Relaxed structures: Pb4Cd2Se5Te

Biaxial strain was applied to Pb4Cd2Se5Te in the (0001) plane. Positive strain is tensile. Indices refer to the conventional cell of the ordered crystal (P-3m1). The atoms and the rest of the lattice relaxed, so that the only stress is the imposed one.

Pb4Cd2Se5Te (P-3m1), relaxed in WC (GPAW):
{"group": "P-3m1", "cell": {"a": 4.246, "c": 20.753}, "sites": [["Cd", "2d", "1/3", "2/3", 0.4172], ["Pb", "2c", 0, 0, 0.2592], ["Pb", "2d", "1/3", "2/3", 0.9136], ["Se", "1a", 0, 0, 0], ["Se", "2d", "1/3", "2/3", 0.1727], ["Se", "2d", "1/3", "2/3", 0.654], ["Te", "1b", 0, 0, 0.5]]}

Pb4Cd2Se5Te (P-3m1), -0.75% biaxial strain in the (0001) plane, relaxed in HSE06 (our DFT code):
{"group": "P-3m1", "cell": {"a": 4.262, "c": 21.17}, "sites": [["Cd", "2d", "1/3", "2/3", 0.417], ["Pb", "2c", 0, 0, 0.2585], ["Pb", "2d", "1/3", "2/3", 0.9138], ["Se", "1a", 0, 0, 0], ["Se", "2d", "1/3", "2/3", 0.1723], ["Se", "2d", "1/3", "2/3", 0.6547], ["Te", "1b", 0, 0, 0.5]]}

Pb4Cd2Se5Te (P-3m1), -0.75% biaxial strain in the (0001) plane, relaxed in PBEsol (our DFT code):
{"group": "P-3m1", "cell": {"a": 4.217, "c": 20.934}, "sites": [["Cd", "2d", "1/3", "2/3", 0.4171], ["Pb", "2c", 0, 0, 0.2592], ["Pb", "2d", "1/3", "2/3", 0.9136], ["Se", "1a", 0, 0, 0], ["Se", "2d", "1/3", "2/3", 0.1727], ["Se", "2d", "1/3", "2/3", 0.6539], ["Te", "1b", 0, 0, 0.5]]}

Pb4Cd2Se5Te (P-3m1), -0.75% biaxial strain in the (0001) plane, relaxed in r2SCAN (our DFT code):
{"group": "P-3m1", "cell": {"a": 4.265, "c": 21.213}, "sites": [["Cd", "2d", "1/3", "2/3", 0.417], ["Pb", "2c", 0, 0, 0.2586], ["Pb", "2d", "1/3", "2/3", 0.9138], ["Se", "1a", 0, 0, 0], ["Se", "2d", "1/3", "2/3", 0.1723], ["Se", "2d", "1/3", "2/3", 0.6546], ["Te", "1b", 0, 0, 0.5]]}

Pb4Cd2Se5Te (P-3m1), -0.75% biaxial strain in the (0001) plane, relaxed in WC (GPAW):
{"group": "P-3m1", "cell": {"a": 4.214, "c": 20.921}, "sites": [["Cd", "2d", "1/3", "2/3", 0.4172], ["Pb", "2c", 0, 0, 0.2592], ["Pb", "2d", "1/3", "2/3", 0.9136], ["Se", "1a", 0, 0, 0], ["Se", "2d", "1/3", "2/3", 0.1727], ["Se", "2d", "1/3", "2/3", 0.6539], ["Te", "1b", 0, 0, 0.5]]}

Pb4Cd2Se5Te (P-3m1), -0.75% biaxial strain in the (0001) plane, relaxed in r2SCAN+SOC (our DFT code):
{"group": "P-3m1", "cell": {"a": 4.26, "c": 21.206}, "sites": [["Cd", "2d", "1/3", "2/3", 0.4167], ["Pb", "2c", 0, 0, 0.2583], ["Pb", "2d", "1/3", "2/3", 0.9139], ["Se", "1a", 0, 0, 0], ["Se", "2d", "1/3", "2/3", 0.1722], ["Se", "2d", "1/3", "2/3", 0.6545], ["Te", "1b", 0, 0, 0.5]]}

Pb4Cd2Se5Te (P-3m1), +0.75% biaxial strain in the (0001) plane, relaxed in HSE06 (our DFT code):
{"group": "P-3m1", "cell": {"a": 4.327, "c": 20.862}, "sites": [["Cd", "2d", "1/3", "2/3", 0.4169], ["Pb", "2c", 0, 0, 0.2585], ["Pb", "2d", "1/3", "2/3", 0.9138], ["Se", "1a", 0, 0, 0], ["Se", "2d", "1/3", "2/3", 0.1723], ["Se", "2d", "1/3", "2/3", 0.6548], ["Te", "1b", 0, 0, 0.5]]}

Pb4Cd2Se5Te (P-3m1), +0.75% biaxial strain in the (0001) plane, relaxed in PBEsol (our DFT code):
{"group": "P-3m1", "cell": {"a": 4.28, "c": 20.601}, "sites": [["Cd", "2d", "1/3", "2/3", 0.417], ["Pb", "2c", 0, 0, 0.2591], ["Pb", "2d", "1/3", "2/3", 0.9136], ["Se", "1a", 0, 0, 0], ["Se", "2d", "1/3", "2/3", 0.1727], ["Se", "2d", "1/3", "2/3", 0.6541], ["Te", "1b", 0, 0, 0.5]]}

Pb4Cd2Se5Te (P-3m1), +0.75% biaxial strain in the (0001) plane, relaxed in r2SCAN (our DFT code):
{"group": "P-3m1", "cell": {"a": 4.329, "c": 20.899}, "sites": [["Cd", "2d", "1/3", "2/3", 0.4169], ["Pb", "2c", 0, 0, 0.2586], ["Pb", "2d", "1/3", "2/3", 0.9138], ["Se", "1a", 0, 0, 0], ["Se", "2d", "1/3", "2/3", 0.1723], ["Se", "2d", "1/3", "2/3", 0.6548], ["Te", "1b", 0, 0, 0.5]]}

Pb4Cd2Se5Te (P-3m1), +0.75% biaxial strain in the (0001) plane, relaxed in WC (GPAW):
{"group": "P-3m1", "cell": {"a": 4.278, "c": 20.585}, "sites": [["Cd", "2d", "1/3", "2/3", 0.4171], ["Pb", "2c", 0, 0, 0.2591], ["Pb", "2d", "1/3", "2/3", 0.9135], ["Se", "1a", 0, 0, 0], ["Se", "2d", "1/3", "2/3", 0.1727], ["Se", "2d", "1/3", "2/3", 0.6541], ["Te", "1b", 0, 0, 0.5]]}

Pb4Cd2Se5Te (P-3m1), +0.75% biaxial strain in the (0001) plane, relaxed in r2SCAN+SOC (our DFT code):
{"group": "P-3m1", "cell": {"a": 4.324, "c": 20.889}, "sites": [["Cd", "2d", "1/3", "2/3", 0.4166], ["Pb", "2c", 0, 0, 0.2582], ["Pb", "2d", "1/3", "2/3", 0.9139], ["Se", "1a", 0, 0, 0], ["Se", "2d", "1/3", "2/3", 0.1721], ["Se", "2d", "1/3", "2/3", 0.6547], ["Te", "1b", 0, 0, 0.5]]}

Pb4Cd2Se5Te (P-3m1), +1.5% biaxial strain in the (0001) plane, relaxed in HSE06 (our DFT code):
{"group": "P-3m1", "cell": {"a": 4.359, "c": 20.708}, "sites": [["Cd", "2d", "1/3", "2/3", 0.4168], ["Pb", "2c", 0, 0, 0.2584], ["Pb", "2d", "1/3", "2/3", 0.9138], ["Se", "1a", 0, 0, 0], ["Se", "2d", "1/3", "2/3", 0.1723], ["Se", "2d", "1/3", "2/3", 0.6549], ["Te", "1b", 0, 0, 0.5]]}

Pb4Cd2Se5Te (P-3m1), +1.5% biaxial strain in the (0001) plane, relaxed in PBEsol (our DFT code):
{"group": "P-3m1", "cell": {"a": 4.312, "c": 20.434}, "sites": [["Cd", "2d", "1/3", "2/3", 0.4169], ["Pb", "2c", 0, 0, 0.2591], ["Pb", "2d", "1/3", "2/3", 0.9135], ["Se", "1a", 0, 0, 0], ["Se", "2d", "1/3", "2/3", 0.1727], ["Se", "2d", "1/3", "2/3", 0.6542], ["Te", "1b", 0, 0, 0.5]]}

Pb4Cd2Se5Te (P-3m1), +1.5% biaxial strain in the (0001) plane, relaxed in r2SCAN (our DFT code):
{"group": "P-3m1", "cell": {"a": 4.362, "c": 20.742}, "sites": [["Cd", "2d", "1/3", "2/3", 0.4168], ["Pb", "2c", 0, 0, 0.2585], ["Pb", "2d", "1/3", "2/3", 0.9138], ["Se", "1a", 0, 0, 0], ["Se", "2d", "1/3", "2/3", 0.1723], ["Se", "2d", "1/3", "2/3", 0.6549], ["Te", "1b", 0, 0, 0.5]]}

Pb4Cd2Se5Te (P-3m1), +1.5% biaxial strain in the (0001) plane, relaxed in WC (GPAW):
{"group": "P-3m1", "cell": {"a": 4.309, "c": 20.416}, "sites": [["Cd", "2d", "1/3", "2/3", 0.417], ["Pb", "2c", 0, 0, 0.2591], ["Pb", "2d", "1/3", "2/3", 0.9135], ["Se", "1a", 0, 0, 0], ["Se", "2d", "1/3", "2/3", 0.1727], ["Se", "2d", "1/3", "2/3", 0.6542], ["Te", "1b", 0, 0, 0.5]]}

Pb4Cd2Se5Te (P-3m1), +1.5% biaxial strain in the (0001) plane, relaxed in r2SCAN+SOC (our DFT code):
{"group": "P-3m1", "cell": {"a": 4.356, "c": 20.731}, "sites": [["Cd", "2d", "1/3", "2/3", 0.4165], ["Pb", "2c", 0, 0, 0.2581], ["Pb", "2d", "1/3", "2/3", 0.9139], ["Se", "1a", 0, 0, 0], ["Se", "2d", "1/3", "2/3", 0.1721], ["Se", "2d", "1/3", "2/3", 0.6549], ["Te", "1b", 0, 0, 0.5]]}

Pb4Cd2Se5Te (P-3m1), +1.5% biaxial strain in the (0001) plane, other dimensions held, relaxed in HSE06 (our DFT code):
{"group": "P-3m1", "cell": {"a": 4.359, "c": 21.016}, "sites": [["Cd", "2d", "1/3", "2/3", 0.4169], ["Pb", "2c", 0, 0, 0.2584], ["Pb", "2d", "1/3", "2/3", 0.9139], ["Se", "1a", 0, 0, 0], ["Se", "2d", "1/3", "2/3", 0.1722], ["Se", "2d", "1/3", "2/3", 0.6549], ["Te", "1b", 0, 0, 0.5]]}

Pb4Cd2Se5Te (P-3m1), +1.5% biaxial strain in the (0001) plane, other dimensions held, relaxed in PBEsol (our DFT code):
{"group": "P-3m1", "cell": {"a": 4.312, "c": 20.767}, "sites": [["Cd", "2d", "1/3", "2/3", 0.417], ["Pb", "2c", 0, 0, 0.259], ["Pb", "2d", "1/3", "2/3", 0.9136], ["Se", "1a", 0, 0, 0], ["Se", "2d", "1/3", "2/3", 0.1726], ["Se", "2d", "1/3", "2/3", 0.6541], ["Te", "1b", 0, 0, 0.5]]}

Pb4Cd2Se5Te (P-3m1), +1.5% biaxial strain in the (0001) plane, other dimensions held, relaxed in r2SCAN (our DFT code):
{"group": "P-3m1", "cell": {"a": 4.362, "c": 21.056}, "sites": [["Cd", "2d", "1/3", "2/3", 0.4169], ["Pb", "2c", 0, 0, 0.2585], ["Pb", "2d", "1/3", "2/3", 0.9138], ["Se", "1a", 0, 0, 0], ["Se", "2d", "1/3", "2/3", 0.1722], ["Se", "2d", "1/3", "2/3", 0.6549], ["Te", "1b", 0, 0, 0.5]]}

Pb4Cd2Se5Te (P-3m1), +1.5% biaxial strain in the (0001) plane, other dimensions held, relaxed in WC (GPAW):
{"group": "P-3m1", "cell": {"a": 4.309, "c": 20.753}, "sites": [["Cd", "2d", "1/3", "2/3", 0.4171], ["Pb", "2c", 0, 0, 0.2591], ["Pb", "2d", "1/3", "2/3", 0.9136], ["Se", "1a", 0, 0, 0], ["Se", "2d", "1/3", "2/3", 0.1726], ["Se", "2d", "1/3", "2/3", 0.6541], ["Te", "1b", 0, 0, 0.5]]}

Pb4Cd2Se5Te (P-3m1), +1.5% biaxial strain in the (0001) plane, other dimensions held, relaxed in r2SCAN+SOC (our DFT code):
{"group": "P-3m1", "cell": {"a": 4.356, "c": 21.048}, "sites": [["Cd", "2d", "1/3", "2/3", 0.4166], ["Pb", "2c", 0, 0, 0.2581], ["Pb", "2d", "1/3", "2/3", 0.9139], ["Se", "1a", 0, 0, 0], ["Se", "2d", "1/3", "2/3", 0.1721], ["Se", "2d", "1/3", "2/3", 0.6548], ["Te", "1b", 0, 0, 0.5]]}
